Relaxed structures: SnSi2Ge3

In SnSi2Ge3, one Sn atom in 8 (site 2 of 2) was replaced by Al or Ga. All runs used one cell of 48 atoms, in which the atoms and the lattice relaxed.

SnSi2Ge3 (Pmm2), relaxed in HSE06 (our DFT code):
{"group": "Pmm2", "cell": {"a": 4.051, "b": 4.061, "c": 17.298}, "sites": [["Ge", "1b", 0, 0.5, 0.9961], ["Ge", "1c", 0.5, 0, 0.1591], ["Ge", "1c", 0.5, 0, 0.4965], ["Ge", "1c", 0.5, 0, 0.8398], ["Ge", "1d", 0.5, 0.5, 0.0782], ["Ge", "1d", 0.5, 0.5, 0.7586], ["Si", "1a", 0, 0, 0.5747], ["Si", "1a", 0, 0, 0.9181], ["Si", "1b", 0, 0.5, 0.3434], ["Si", "1d", 0.5, 0.5, 0.4178], ["Sn", "1a", 0, 0, 0.2528], ["Sn", "1b", 0, 0.5, 0.6649]]}

SnSi2Ge3 (Pmm2), relaxed in LDA (CP2K):
{"group": "Pmm2", "cell": {"a": 3.996, "b": 4.008, "c": 16.997}, "sites": [["Ge", "1a", 0, 0, 0.9963], ["Ge", "1c", 0.5, 0, 0.0783], ["Ge", "1c", 0.5, 0, 0.7586], ["Ge", "1d", 0.5, 0.5, 0.159], ["Ge", "1d", 0.5, 0.5, 0.4967], ["Ge", "1d", 0.5, 0.5, 0.8396], ["Si", "1a", 0, 0, 0.3427], ["Si", "1b", 0, 0.5, 0.5754], ["Si", "1b", 0, 0.5, 0.9182], ["Si", "1c", 0.5, 0, 0.4179], ["Sn", "1a", 0, 0, 0.6654], ["Sn", "1b", 0, 0.5, 0.2522]]}

Al substituting for Sn (site 2 of 2) in SnSi2Ge3 (Pmm2), 1 in 8, relaxed in r2SCAN (our DFT code):
{"group": "Fmm2", "cell": {"a": 8.068, "b": 16.148, "c": 34.628}, "sites": [["Al", "4a", 0, 0, 0.3762], ["Ge", "8b", 0.25, 0.25, 0.2487], ["Ge", "8c", 0, 0.1175, 0.3313], ["Ge", "8c", 0, 0.1247, 0.9978], ["Ge", "8c", 0, 0.1248, 0.8293], ["Ge", "8c", 0, 0.125, 0.6703], ["Ge", "8c", 0, 0.1251, 0.1704], ["Ge", "8c", 0, 0.1252, 0.498], ["Ge", "8d", 0.2498, 0, 0.7485], ["Ge", "16e", 0.2469, 0.1249, 0.2897], ["Ge", "16e", 0.2499, 0.1251, 0.1296], ["Si", "4a", 0, 0, 0.0368], ["Si", "4a", 0, 0, 0.2095], ["Si", "4a", 0, 0, 0.5368], ["Si", "4a", 0, 0, 0.7094], ["Si", "8b", 0.25, 0.25, 0.4215], ["Si", "8c", 0, 0.2497, 0.0367], ["Si", "8c", 0, 0.2498, 0.7096], ["Si", "8d", 0.2396, 0, 0.4203], ["Si", "16e", 0.2498, 0.124, 0.4579], ["Sn", "4a", 0, 0, 0.8767], ["Sn", "8b", 0.25, 0.25, 0.0826], ["Sn", "8c", 0, 0.248, 0.3753], ["Sn", "8d", 0.25, 0, 0.5827]]}

Al substituting for Sn (site 2 of 2) in SnSi2Ge3 (Pmm2), 1 in 8, relaxed in PBEsol (our DFT code):
{"group": "Fmm2", "cell": {"a": 8.057, "b": 16.126, "c": 34.556}, "sites": [["Al", "4a", 0, 0, 0.1234], ["Ge", "8b", 0.25, 0.25, 0.2513], ["Ge", "8c", 0, 0.117, 0.1686], ["Ge", "8c", 0, 0.1246, 0.6706], ["Ge", "8c", 0, 0.1248, 0.5022], ["Ge", "8c", 0, 0.125, 0.8297], ["Ge", "8c", 0, 0.1251, 0.3296], ["Ge", "8c", 0, 0.1252, 0.0022], ["Ge", "8d", 0.2497, 0, 0.7515], ["Ge", "16e", 0.2468, 0.125, 0.2102], ["Ge", "16e", 0.2499, 0.1251, 0.3705], ["Si", "4a", 0, 0, 0.2905], ["Si", "4a", 0, 0, 0.4633], ["Si", "4a", 0, 0, 0.7906], ["Si", "4a", 0, 0, 0.9634], ["Si", "8b", 0.25, 0.25, 0.0784], ["Si", "8c", 0, 0.2497, 0.7904], ["Si", "8c", 0, 0.2498, 0.4634], ["Si", "8d", 0.2397, 0, 0.0796], ["Si", "16e", 0.2499, 0.1241, 0.0421], ["Sn", "4a", 0, 0, 0.623], ["Sn", "8b", 0.25, 0.25, 0.4176], ["Sn", "8c", 0, 0.2479, 0.1247], ["Sn", "8d", 0.2499, 0, 0.9175]]}

Al substituting for Sn (site 2 of 2) in SnSi2Ge3 (Pmm2), 1 in 8, relaxed in r2SCAN+SOC (our DFT code):
{"group": "Fmm2", "cell": {"a": 8.068, "b": 16.143, "c": 34.625}, "sites": [["Al", "4a", 0, 0, 0.1238], ["Ge", "8b", 0.25, 0.25, 0.2513], ["Ge", "8c", 0, 0.1175, 0.1688], ["Ge", "8c", 0, 0.1247, 0.5022], ["Ge", "8c", 0, 0.1248, 0.6707], ["Ge", "8c", 0, 0.125, 0.8297], ["Ge", "8c", 0, 0.1251, 0.3297], ["Ge", "8c", 0, 0.1252, 0.002], ["Ge", "8d", 0.2498, 0, 0.7515], ["Ge", "16e", 0.2469, 0.1249, 0.2103], ["Ge", "16e", 0.2499, 0.1251, 0.3704], ["Si", "4a", 0, 0, 0.2906], ["Si", "4a", 0, 0, 0.4632], ["Si", "4a", 0, 0, 0.7906], ["Si", "4a", 0, 0, 0.9632], ["Si", "8b", 0.25, 0.25, 0.0785], ["Si", "8c", 0, 0.2497, 0.4632], ["Si", "8c", 0, 0.2498, 0.7904], ["Si", "8d", 0.2396, 0, 0.0797], ["Si", "16e", 0.2498, 0.124, 0.0421], ["Sn", "4a", 0, 0, 0.6233], ["Sn", "8b", 0.25, 0.25, 0.4174], ["Sn", "8c", 0, 0.248, 0.1247], ["Sn", "8d", 0.25, 0, 0.9173]]}

Al substituting for Sn (site 2 of 2) in SnSi2Ge3 (Pmm2), 1 in 8, relaxed in HSE06 (our DFT code):
{"group": "Fmm2", "cell": {"a": 8.079, "b": 16.112, "c": 34.718}, "sites": [["Al", "4a", 0, 0, 0.377], ["Ge", "8b", 0.25, 0.25, 0.2485], ["Ge", "8c", 0, 0.1174, 0.3312], ["Ge", "8c", 0, 0.1247, 0.8294], ["Ge", "8c", 0, 0.1248, 0.9978], ["Ge", "8c", 0, 0.125, 0.6699], ["Ge", "8c", 0, 0.1251, 0.17], ["Ge", "8c", 0, 0.1252, 0.4979], ["Ge", "8d", 0.2497, 0, 0.7482], ["Ge", "16e", 0.2471, 0.1249, 0.2899], ["Ge", "16e", 0.2499, 0.1251, 0.1294], ["Si", "4a", 0, 0, 0.0369], ["Si", "4a", 0, 0, 0.2093], ["Si", "4a", 0, 0, 0.5369], ["Si", "4a", 0, 0, 0.7092], ["Si", "8b", 0.25, 0.25, 0.4216], ["Si", "8c", 0, 0.2498, 0.7095], ["Si", "8c", 0, 0.2498, 0.0368], ["Si", "8d", 0.2399, 0, 0.4204], ["Si", "16e", 0.2499, 0.124, 0.4581], ["Sn", "4a", 0, 0, 0.8774], ["Sn", "8b", 0.25, 0.25, 0.0822], ["Sn", "8c", 0, 0.248, 0.3759], ["Sn", "8d", 0.25, 0, 0.5824]]}

Al substituting for Sn (site 2 of 2) in SnSi2Ge3 (Pmm2), 1 in 8, relaxed in LDA (CP2K):
{"group": "Fmm2", "cell": {"a": 7.959, "b": 15.937, "c": 34.092}, "sites": [["Al", "4a", 0, 0, 0.124], ["Ge", "8b", 0.25, 0.25, 0.2513], ["Ge", "8c", 0, 0.1177, 0.1687], ["Ge", "8c", 0, 0.1248, 0.6705], ["Ge", "8c", 0, 0.1249, 0.502], ["Ge", "8c", 0, 0.125, 0.83], ["Ge", "8c", 0, 0.125, 0.3299], ["Ge", "8c", 0, 0.1253, 0.0019], ["Ge", "8d", 0.2497, 0, 0.7514], ["Ge", "16e", 0.247, 0.125, 0.2102], ["Ge", "16e", 0.2499, 0.1251, 0.3706], ["Si", "4a", 0, 0, 0.2906], ["Si", "4a", 0, 0, 0.4629], ["Si", "4a", 0, 0, 0.7907], ["Si", "4a", 0, 0, 0.963], ["Si", "8b", 0.25, 0.25, 0.0789], ["Si", "8c", 0, 0.2498, 0.4628], ["Si", "8c", 0, 0.2498, 0.7905], ["Si", "8d", 0.2402, 0, 0.0798], ["Si", "16e", 0.2499, 0.1241, 0.542], ["Sn", "4a", 0, 0, 0.6235], ["Sn", "8b", 0.25, 0.25, 0.4173], ["Sn", "8c", 0, 0.2481, 0.1249], ["Sn", "8d", 0.2499, 0, 0.9172]]}

Ga substituting for Sn (site 2 of 2) in SnSi2Ge3 (Pmm2), 1 in 8, relaxed in r2SCAN (our DFT code):
{"group": "Fmm2", "cell": {"a": 8.065, "b": 16.143, "c": 34.58}, "sites": [["Ga", "4a", 0, 0, 0.3765], ["Ge", "8b", 0.25, 0.25, 0.249], ["Ge", "8c", 0, 0.1167, 0.332], ["Ge", "8c", 0, 0.1243, 0.9975], ["Ge", "8c", 0, 0.1247, 0.8293], ["Ge", "8c", 0, 0.125, 0.6703], ["Ge", "8c", 0, 0.1251, 0.4979], ["Ge", "8c", 0, 0.1254, 0.1704], ["Ge", "8d", 0.25, 0, 0.7485], ["Ge", "16e", 0.2463, 0.1245, 0.29], ["Ge", "16e", 0.2499, 0.1253, 0.1296], ["Si", "4a", 0, 0, 0.0367], ["Si", "4a", 0, 0, 0.2094], ["Si", "4a", 0, 0, 0.5368], ["Si", "4a", 0, 0, 0.7094], ["Si", "8b", 0.25, 0.25, 0.4215], ["Si", "8c", 0, 0.2495, 0.0365], ["Si", "8c", 0, 0.2496, 0.7098], ["Si", "8d", 0.2374, 0, 0.4196], ["Si", "16e", 0.2491, 0.1237, 0.4577], ["Sn", "4a", 0, 0, 0.8767], ["Sn", "8b", 0.25, 0.25, 0.0824], ["Sn", "8c", 0, 0.2482, 0.3753], ["Sn", "8d", 0.2499, 0, 0.0827]]}

Ga substituting for Sn (site 2 of 2) in SnSi2Ge3 (Pmm2), 1 in 8, relaxed in PBEsol (our DFT code):
{"group": "Fmm2", "cell": {"a": 8.055, "b": 16.119, "c": 34.51}, "sites": [["Ga", "4a", 0, 0, 0.1231], ["Ge", "8b", 0.25, 0.25, 0.251], ["Ge", "8c", 0, 0.1163, 0.1678], ["Ge", "8c", 0, 0.1243, 0.5026], ["Ge", "8c", 0, 0.1245, 0.6706], ["Ge", "8c", 0, 0.1251, 0.8297], ["Ge", "8c", 0, 0.1251, 0.0022], ["Ge", "8c", 0, 0.1254, 0.3296], ["Ge", "8d", 0.2499, 0, 0.7515], ["Ge", "16e", 0.246, 0.1245, 0.2099], ["Ge", "16e", 0.2499, 0.1253, 0.3705], ["Si", "4a", 0, 0, 0.2906], ["Si", "4a", 0, 0, 0.4634], ["Si", "4a", 0, 0, 0.7906], ["Si", "4a", 0, 0, 0.9633], ["Si", "8b", 0.25, 0.25, 0.0784], ["Si", "8c", 0, 0.2494, 0.4637], ["Si", "8c", 0, 0.2495, 0.7902], ["Si", "8d", 0.2372, 0, 0.0804], ["Si", "16e", 0.2492, 0.1236, 0.0424], ["Sn", "4a", 0, 0, 0.623], ["Sn", "8b", 0.25, 0.25, 0.4178], ["Sn", "8c", 0, 0.2482, 0.1246], ["Sn", "8d", 0.2499, 0, 0.4174]]}

Ga substituting for Sn (site 2 of 2) in SnSi2Ge3 (Pmm2), 1 in 8, relaxed in r2SCAN+SOC (our DFT code):
{"group": "Fmm2", "cell": {"a": 8.065, "b": 16.139, "c": 34.575}, "sites": [["Ga", "4a", 0, 0, 0.1235], ["Ge", "8b", 0.25, 0.25, 0.251], ["Ge", "8c", 0, 0.1167, 0.168], ["Ge", "8c", 0, 0.1243, 0.5025], ["Ge", "8c", 0, 0.1247, 0.6707], ["Ge", "8c", 0, 0.1251, 0.8297], ["Ge", "8c", 0, 0.1251, 0.0021], ["Ge", "8c", 0, 0.1254, 0.3296], ["Ge", "8d", 0.25, 0, 0.7515], ["Ge", "16e", 0.2463, 0.1245, 0.21], ["Ge", "16e", 0.2499, 0.1253, 0.3704], ["Si", "4a", 0, 0, 0.2906], ["Si", "4a", 0, 0, 0.4633], ["Si", "4a", 0, 0, 0.7906], ["Si", "4a", 0, 0, 0.9632], ["Si", "8b", 0.25, 0.25, 0.0785], ["Si", "8c", 0, 0.2495, 0.4635], ["Si", "8c", 0, 0.2496, 0.7902], ["Si", "8d", 0.2374, 0, 0.0805], ["Si", "16e", 0.2491, 0.1237, 0.0423], ["Sn", "4a", 0, 0, 0.6233], ["Sn", "8b", 0.25, 0.25, 0.4176], ["Sn", "8c", 0, 0.2482, 0.1247], ["Sn", "8d", 0.2499, 0, 0.4173]]}

Ga substituting for Sn (site 2 of 2) in SnSi2Ge3 (Pmm2), 1 in 8, relaxed in HSE06 (our DFT code):
{"group": "Fmm2", "cell": {"a": 8.084, "b": 16.107, "c": 34.662}, "sites": [["Ga", "4a", 0, 0, 0.1225], ["Ge", "8b", 0.25, 0.25, 0.2513], ["Ge", "8c", 0, 0.1168, 0.1682], ["Ge", "8c", 0, 0.1244, 0.5025], ["Ge", "8c", 0, 0.1246, 0.6706], ["Ge", "8c", 0, 0.1251, 0.8301], ["Ge", "8c", 0, 0.1251, 0.0022], ["Ge", "8c", 0, 0.1253, 0.3299], ["Ge", "8d", 0.2498, 0, 0.7518], ["Ge", "16e", 0.2466, 0.1246, 0.2099], ["Ge", "16e", 0.2499, 0.1253, 0.3707], ["Si", "4a", 0, 0, 0.2907], ["Si", "4a", 0, 0, 0.4631], ["Si", "4a", 0, 0, 0.7908], ["Si", "4a", 0, 0, 0.9631], ["Si", "8b", 0.25, 0.25, 0.0784], ["Si", "8c", 0, 0.2496, 0.4634], ["Si", "8c", 0, 0.2496, 0.7904], ["Si", "8d", 0.2385, 0, 0.0802], ["Si", "16e", 0.2494, 0.1237, 0.0421], ["Sn", "4a", 0, 0, 0.6226], ["Sn", "8b", 0.25, 0.25, 0.418], ["Sn", "8c", 0, 0.2481, 0.1241], ["Sn", "8d", 0.2499, 0, 0.4177]]}

Ga substituting for Sn (site 2 of 2) in SnSi2Ge3 (Pmm2), 1 in 8, relaxed in LDA (CP2K):
{"group": "Fmm2", "cell": {"a": 7.956, "b": 15.931, "c": 34.047}, "sites": [["Ga", "4a", 0, 0, 0.1237], ["Ge", "8b", 0.25, 0.25, 0.2509], ["Ge", "8c", 0, 0.117, 0.1679], ["Ge", "8c", 0, 0.1244, 0.5023], ["Ge", "8c", 0, 0.1247, 0.6705], ["Ge", "8c", 0, 0.125, 0.8299], ["Ge", "8c", 0, 0.1251, 0.002], ["Ge", "8c", 0, 0.1253, 0.3298], ["Ge", "8d", 0.2499, 0, 0.7513], ["Ge", "16e", 0.2464, 0.1246, 0.21], ["Ge", "16e", 0.2499, 0.1253, 0.3707], ["Si", "4a", 0, 0, 0.2906], ["Si", "4a", 0, 0, 0.4629], ["Si", "4a", 0, 0, 0.7907], ["Si", "4a", 0, 0, 0.9629], ["Si", "8b", 0.25, 0.25, 0.0788], ["Si", "8c", 0, 0.2495, 0.4631], ["Si", "8c", 0, 0.2496, 0.7903], ["Si", "8d", 0.2378, 0, 0.0806], ["Si", "16e", 0.2493, 0.1237, 0.0423], ["Sn", "4a", 0, 0, 0.6235], ["Sn", "8b", 0.25, 0.25, 0.4175], ["Sn", "8c", 0, 0.2483, 0.1248], ["Sn", "8d", 0.2499, 0, 0.4172]]}
